Orthorhombic CdHfTiO5 from first principles

CdHfTiO5 was built from MgTi2O5 (Cmcm) by replacing 50% of the Ti by Hf in an ordered pattern, then replacing Mg by Cd.

Structure relaxed by r2SCAN in the program VASP. Also run on that structure: the hybrid HSE06 (VASP). Relaxed separately: PBEsol (VASP).

Computing times, on virtual CPUs of a shared Intel Xeon server
Method | k-points | One run
r2SCAN (VASP) | 7×7×3 | 4 min on 6 CPUs
PBEsol (VASP) | 7×7×3 | 4.2 min on 2 CPUs
HSE06 (VASP) | 4×4×2 | 27 min on 16 CPUs
HSE06+BSE (VASP) | 6×6×2 | 18 min on 16 CPUs
One run is the wall time to compute the 16-atom cell from scratch, at fixed geometry with those k-points, plus any analysis of its bands, orbitals and charges, which differs between methods. The time of a method with +BSE in its name includes its semilocal bands and screening, but not the run whose gap it borrows.

Optical values are for the mean permittivity over polarisations, from direct transitions, broadened by 0.1 eV or more, and lack excitons, local fields and phonons. They have a k-mesh of their own (10×10×4), which can leave them a few per cent off. For HSE06 they come from the transitions of r2SCAN, all moved by the difference between the direct gaps, which can jump by a few tenths of an eV where that gap changes its k-point or its bands. The onset of absorption is not the band gap. In tests on known crystals, it was typically 23% too low in PBEsol and 8% too low in r2SCAN, but 9% too high with the hybrid HSE06. In tests on transparent crystals, the index at 589 nm was typically 11% too high in PBEsol and 6% too high in r2SCAN, and 3 or 4% off with the hybrid HSE06.

data_CdHfTiO5
_symmetry_space_group_name_H-M 'Cmc21'
_symmetry_Int_Tables_number 36
_cell_length_a 3.845
_cell_length_b 10.385
_cell_length_c 10.729
_cell_angle_alpha 90
_cell_angle_beta 90
_cell_angle_gamma 90
loop_
_atom_site_label
_atom_site_fract_x
_atom_site_fract_y
_atom_site_fract_z
O1 0 0.1937 0.2467
O2 0 0.0535 0.8977
O3 0 0.0363 0.6067
O4 0 0.6897 0.4515
O5 0 0.6855 0.0554
Cd1 0 0.1894 0.7457
Hf1 0 0.1338 0.4336
Ti1 0 0.1321 0.0626

Hf has 6 O at 1.98 to 2.29 Å; Ti has 6 O at 1.81 to 2.20 Å; Cd has 6 O at 2.16 to 2.54 Å.

Property | r2SCAN | HSE06 | PBEsol
Band gap (eV) | 3.44 | 4.66 | 3.03
Formation energy (eV/atom) | −3.006 | n/a | −2.788
Volume per atom (Å³) | 13.39 | n/a | 13.28
Onset of strong absorption (10 per μm), in eV | 3.75 | 4.93 | 3.33
Reflectance at 589 nm (%) | 14.2 | 11.8 | 16.8
Refractive index at 589 nm | 2.21 | 2.05 | 2.39

In r2SCAN the gap is indirect; the valence edge is mainly O p; the conduction edge is mainly Ti d. Excitons were added by the Bethe-Salpeter equation (HSE06+BSE, in VASP), on PBEsol bands moved rigidly to the gap of HSE06. In tests, such excitons' binding energies lay up to 35% above those of published calculations. The ions are held still. In a polar crystal their screening weakens the real binding, at times severalfold if it is well under 1 eV. The equation's k-mesh and limited bands can put its refractive index 5% off, or 10% near the absorption edge. HSE06's gap is often 1 to 3 eV too narrow in a wide-gap crystal, and about 1 eV in a thin film, which puts the excitons too low by as much, and an index up to 15% too high. In HSE06+BSE, the lowest direct exciton's binding energy is 0.88 eV, the lowest bright exciton's energy is 3.89 eV, the onset of strong absorption is 3.89 eV and the mean refractive index at 589 nm is 2.22. The binding energy counts from the smallest direct gap, and that exciton is dark or weak.

At 0 K, the machine-learned potential MACE-MPA-0 finds no imaginary vibration in a supercell of 64 atoms.